Orthorhombic P2OS2 from first principles

P2OS2 was derived from Bi2OS2 (Cmc21) by replacing Bi by As, then replacing As by P.

Method
Our DFT code relaxed the cell in r2SCAN+D3(BJ), with our DFT code's soft PAW datasets, plane waves to 500 eV, Gaussian smearing of 0.02 eV. A copy was also relaxed with the hybrid HSE06+D3(BJ) (our DFT code) and rVV10 (our DFT code).

Computing times, on virtual CPUs of a shared Intel Xeon server
Method | k-points | One run
r2SCAN+D3(BJ) (our DFT code) | 7×3×7 | 2.1 min on 1 CPU
rVV10 (our DFT code) | 7×3×7 | 70 s on 1 CPU
r2SCAN (VASP) | 7×3×7 | not given
HISS (our DFT code) | 4×2×4 | 1.9 min on 1 CPU
HSE06+D3(BJ) (our DFT code) | 6×3×6 | 2.6 min on 2 CPUs
One run is the wall time to compute the 10-atom cell from scratch, at fixed geometry with those k-points, plus any analysis of its bands, orbitals and charges, which differs between methods. Semilocal runs correct the energies, forces and stresses of HSE06+D3(BJ) (our DFT code) for a coarse k-mesh, and a single run's time leaves them out.

A machine-learned potential finds that this structure, once disturbed, distorts and gains at least 10 meV per atom. The formation energy's elemental references include orthorhombic P and the S8 molecule. HSE06+D3(BJ) (our DFT code): In tests on layered crystals, this functional made a layer's own lattice about 1% too small, and put the layers about 3% too close. The HSE06+D3(BJ) k-mesh is coarse, which can put its gap about 0.05 eV off.

Structure
The crystal is orthorhombic (Cmc21). Its primitive cell in extended XYZ format, in Å:
10
Lattice="3.2044 0 0 0 0 7.9007 1.6022 -7.9044 0" pbc="T T T"
O 1.602 -6.81 2.32
O 3.204 -1.095 6.271
S 1.602 -3.846 7.832
S 3.204 -4.058 3.882
S 1.602 -1.341 3.04
S 3.204 -6.564 6.991
P 1.602 -7.616 3.575
P 3.204 -0.288 7.526
P 1.602 -2.827 4.679
P 3.204 -5.077 0.729

Properties
Property | r2SCAN+D3(BJ) | HSE06+D3(BJ) | rVV10
Band gap (eV) | 1.53 | 2.12 | 1.17
Formation energy (eV/atom) | −0.505 | −0.474 | −0.552
Volume per atom (Å³) | 20.01 | 19.15 | 20.27
Bulk modulus (GPa) | n/a | n/a | 23

In r2SCAN+D3(BJ) the gap is direct; the valence edge is mainly S p, P s and P p; the conduction edge is mainly P p and S p. The machine-learned potential MACE-MPA-0+D3(BJ) has no result, as it relaxes the crystal to another structure.

Stability
At 0 K, r2SCAN+D3(BJ) finds no imaginary vibration at the zone centre, though HSE06+D3(BJ) finds almost no stiffness against one strain.